Relaxed structures: Ti2Ta2NbRu5

In Ti2Ta2NbRu5, one Ru atom in 20 (13-fold site) was replaced by Fe, Pd or Ag. All runs used one cell of 40 atoms, in which the atoms and the lattice relaxed.

Ti2Ta2NbRu5 (P4/mmm), relaxed in r2SCAN:
{"group": "P4/mmm", "cell": {"a": 3.067, "c": 16.278}, "sites": [["Nb", "1b", 0, 0, 0.5], ["Ru", "1c", 0.5, 0.5, 0], ["Ru", "2h", 0.5, 0.5, 0.1892], ["Ru", "2h", 0.5, 0.5, 0.3821], ["Ta", "2g", 0, 0, 0.2901], ["Ti", "2g", 0, 0, 0.0934]]}

Ti2Ta2NbRu5 (P4/mmm), relaxed in PBEsol:
{"group": "P4/mmm", "cell": {"a": 3.047, "c": 16.169}, "sites": [["Nb", "1b", 0, 0, 0.5], ["Ru", "1c", 0.5, 0.5, 0], ["Ru", "2h", 0.5, 0.5, 0.1891], ["Ru", "2h", 0.5, 0.5, 0.3845], ["Ta", "2g", 0, 0, 0.2905], ["Ti", "2g", 0, 0, 0.0936]]}

Ti2Ta2NbRu5 (P4/mmm), relaxed in HSE06:
{"group": "P4/mmm", "cell": {"a": 3.059, "c": 16.24}, "sites": [["Nb", "1b", 0, 0, 0.5], ["Ru", "1c", 0.5, 0.5, 0], ["Ru", "2h", 0.5, 0.5, 0.1884], ["Ru", "2h", 0.5, 0.5, 0.3797], ["Ta", "2g", 0, 0, 0.29], ["Ti", "2g", 0, 0, 0.0934]]}

Fe substituting for Ru (13-fold site) in Ti2Ta2NbRu5 (P4/mmm), 1 in 20, spin-polarized, relaxed in r2SCAN (doubtful: the result may have an error that comes from the set-up or the analysis):
{"group": "I4mm", "cell": {"a": 6.148, "c": 32.241}, "sites": [["Fe", "2a", 0, 0, 0.5541], ["Nb", "8c", 0.2448, 0.2448, 0.0007], ["Ru", "2a", 0, 0, 0.0592], ["Ru", "2a", 0, 0, 0.1546], ["Ru", "2a", 0, 0, 0.25], ["Ru", "2a", 0, 0, 0.3457], ["Ru", "2a", 0, 0, 0.4447], ["Ru", "2a", 0, 0, 0.6545], ["Ru", "2a", 0, 0, 0.7499], ["Ru", "2a", 0, 0, 0.8452], ["Ru", "2a", 0, 0, 0.9411], ["Ru", "4b", 0, 0.5, 0.0581], ["Ru", "4b", 0, 0.5, 0.1549], ["Ru", "4b", 0, 0.5, 0.2499], ["Ru", "4b", 0, 0.5, 0.3452], ["Ru", "4b", 0, 0.5, 0.4423], ["Ta", "8c", 0.2464, 0.2464, 0.6038], ["Ta", "8c", 0.2493, 0.2493, 0.3959], ["Ti", "8c", 0.2495, 0.2495, 0.2027], ["Ti", "8c", 0.2498, 0.2498, 0.7969]]}

Fe substituting for Ru (13-fold site) in Ti2Ta2NbRu5 (P4/mmm), 1 in 20, spin-polarized, relaxed in PBEsol (doubtful: the result may have an error that comes from the set-up or the analysis):
{"group": "I4mm", "cell": {"a": 6.1, "c": 32.098}, "sites": [["Fe", "2a", 0, 0, 0.556], ["Nb", "8c", 0.2461, 0.2461, 0.0008], ["Ru", "2a", 0, 0, 0.0585], ["Ru", "2a", 0, 0, 0.1546], ["Ru", "2a", 0, 0, 0.2499], ["Ru", "2a", 0, 0, 0.3452], ["Ru", "2a", 0, 0, 0.4451], ["Ru", "2a", 0, 0, 0.6548], ["Ru", "2a", 0, 0, 0.7498], ["Ru", "2a", 0, 0, 0.845], ["Ru", "2a", 0, 0, 0.9419], ["Ru", "4b", 0, 0.5, 0.057], ["Ru", "4b", 0, 0.5, 0.1548], ["Ru", "4b", 0, 0.5, 0.2498], ["Ru", "4b", 0, 0.5, 0.3449], ["Ru", "4b", 0, 0.5, 0.4432], ["Ta", "8c", 0.2467, 0.2467, 0.6037], ["Ta", "8c", 0.2493, 0.2493, 0.3958], ["Ti", "8c", 0.2495, 0.2495, 0.2027], ["Ti", "8c", 0.2498, 0.2498, 0.7969]]}

Pd substituting for Ru (13-fold site) in Ti2Ta2NbRu5 (P4/mmm), 1 in 20, relaxed in r2SCAN (doubtful: the result may have an error that comes from the set-up or the analysis):
{"group": "I4mm", "cell": {"a": 6.13, "c": 32.64}, "sites": [["Nb", "8c", 0.2394, 0.2394, 0.9991], ["Pd", "2a", 0, 0, 0.5497], ["Ru", "2a", 0, 0, 0.0597], ["Ru", "2a", 0, 0, 0.1553], ["Ru", "2a", 0, 0, 0.2503], ["Ru", "2a", 0, 0, 0.3448], ["Ru", "2a", 0, 0, 0.4429], ["Ru", "2a", 0, 0, 0.6565], ["Ru", "2a", 0, 0, 0.7506], ["Ru", "2a", 0, 0, 0.845], ["Ru", "2a", 0, 0, 0.9398], ["Ru", "4b", 0, 0.5, 0.0599], ["Ru", "4b", 0, 0.5, 0.1565], ["Ru", "4b", 0, 0.5, 0.2505], ["Ru", "4b", 0, 0.5, 0.3447], ["Ru", "4b", 0, 0.5, 0.4406], ["Ta", "8c", 0.2474, 0.2474, 0.6056], ["Ta", "8c", 0.2487, 0.2487, 0.395], ["Ti", "8c", 0.2497, 0.2497, 0.2037], ["Ti", "8c", 0.2497, 0.2497, 0.7969]]}

Pd substituting for Ru (13-fold site) in Ti2Ta2NbRu5 (P4/mmm), 1 in 20, relaxed in PBEsol (doubtful: the result may have an error that comes from the set-up or the analysis):
{"group": "I4mm", "cell": {"a": 6.091, "c": 32.414}, "sites": [["Nb", "8c", 0.2383, 0.2383, 0.9992], ["Pd", "2a", 0, 0, 0.5485], ["Ru", "2a", 0, 0, 0.0591], ["Ru", "2a", 0, 0, 0.1554], ["Ru", "2a", 0, 0, 0.2503], ["Ru", "2a", 0, 0, 0.3448], ["Ru", "2a", 0, 0, 0.4444], ["Ru", "2a", 0, 0, 0.6568], ["Ru", "2a", 0, 0, 0.7507], ["Ru", "2a", 0, 0, 0.845], ["Ru", "2a", 0, 0, 0.9402], ["Ru", "4b", 0, 0.5, 0.0583], ["Ru", "4b", 0, 0.5, 0.1565], ["Ru", "4b", 0, 0.5, 0.2505], ["Ru", "4b", 0, 0.5, 0.3446], ["Ru", "4b", 0, 0.5, 0.4419], ["Ta", "8c", 0.2468, 0.2468, 0.6054], ["Ta", "8c", 0.2484, 0.2484, 0.3952], ["Ti", "8c", 0.2496, 0.2496, 0.2035], ["Ti", "8c", 0.2497, 0.2497, 0.797]]}

Ag substituting for Ru (13-fold site) in Ti2Ta2NbRu5 (P4/mmm), 1 in 20, relaxed in r2SCAN (doubtful: the result may have an error that comes from the set-up or the analysis):
{"group": "I4mm", "cell": {"a": 6.146, "c": 32.608}, "sites": [["Ag", "2a", 0, 0, 0.5483], ["Nb", "8c", 0.2359, 0.2359, 0.9987], ["Ru", "2a", 0, 0, 0.0598], ["Ru", "2a", 0, 0, 0.1554], ["Ru", "2a", 0, 0, 0.2504], ["Ru", "2a", 0, 0, 0.3451], ["Ru", "2a", 0, 0, 0.4429], ["Ru", "2a", 0, 0, 0.656], ["Ru", "2a", 0, 0, 0.7505], ["Ru", "2a", 0, 0, 0.845], ["Ru", "2a", 0, 0, 0.9392], ["Ru", "4b", 0, 0.5, 0.0609], ["Ru", "4b", 0, 0.5, 0.1567], ["Ru", "4b", 0, 0.5, 0.2506], ["Ru", "4b", 0, 0.5, 0.3447], ["Ru", "4b", 0, 0.5, 0.4403], ["Ta", "8c", 0.248, 0.248, 0.606], ["Ta", "8c", 0.2486, 0.2486, 0.3949], ["Ti", "8c", 0.2497, 0.2497, 0.7969], ["Ti", "8c", 0.2498, 0.2498, 0.2038]]}

Ag substituting for Ru (13-fold site) in Ti2Ta2NbRu5 (P4/mmm), 1 in 20, relaxed in PBEsol (doubtful: the result may have an error that comes from the set-up or the analysis):
{"group": "I4mm", "cell": {"a": 6.108, "c": 32.366}, "sites": [["Ag", "2a", 0, 0, 0.5479], ["Nb", "8c", 0.2357, 0.2357, 0.9987], ["Ru", "2a", 0, 0, 0.0591], ["Ru", "2a", 0, 0, 0.1555], ["Ru", "2a", 0, 0, 0.2504], ["Ru", "2a", 0, 0, 0.3449], ["Ru", "2a", 0, 0, 0.444], ["Ru", "2a", 0, 0, 0.6563], ["Ru", "2a", 0, 0, 0.7505], ["Ru", "2a", 0, 0, 0.8449], ["Ru", "2a", 0, 0, 0.9397], ["Ru", "4b", 0, 0.5, 0.0595], ["Ru", "4b", 0, 0.5, 0.1567], ["Ru", "4b", 0, 0.5, 0.2506], ["Ru", "4b", 0, 0.5, 0.3446], ["Ru", "4b", 0, 0.5, 0.4414], ["Ta", "8c", 0.2479, 0.2479, 0.6057], ["Ta", "8c", 0.2484, 0.2484, 0.3951], ["Ti", "8c", 0.2497, 0.2497, 0.797], ["Ti", "8c", 0.2498, 0.2498, 0.2037]]}

Ag substituting for Ru (13-fold site) in Ti2Ta2NbRu5 (P4/mmm), 1 in 20, relaxed in HSE06 (doubtful: the result may have an error that comes from the set-up or the analysis):
{"group": "I4mm", "cell": {"a": 6.129, "c": 32.541}, "sites": [["Ag", "2a", 0, 0, 0.5476], ["Nb", "8c", 0.2345, 0.2345, 0.9987], ["Ru", "2a", 0, 0, 0.0604], ["Ru", "2a", 0, 0, 0.1557], ["Ru", "2a", 0, 0, 0.2505], ["Ru", "2a", 0, 0, 0.3448], ["Ru", "2a", 0, 0, 0.4423], ["Ru", "2a", 0, 0, 0.6565], ["Ru", "2a", 0, 0, 0.7506], ["Ru", "2a", 0, 0, 0.8447], ["Ru", "2a", 0, 0, 0.9387], ["Ru", "4b", 0, 0.5, 0.0622], ["Ru", "4b", 0, 0.5, 0.1572], ["Ru", "4b", 0, 0.5, 0.2506], ["Ru", "4b", 0, 0.5, 0.3444], ["Ru", "4b", 0, 0.5, 0.4393], ["Ta", "8c", 0.2475, 0.2475, 0.6059], ["Ta", "8c", 0.2486, 0.2486, 0.3949], ["Ti", "8c", 0.2496, 0.2496, 0.7969], ["Ti", "8c", 0.2497, 0.2497, 0.2038]]}
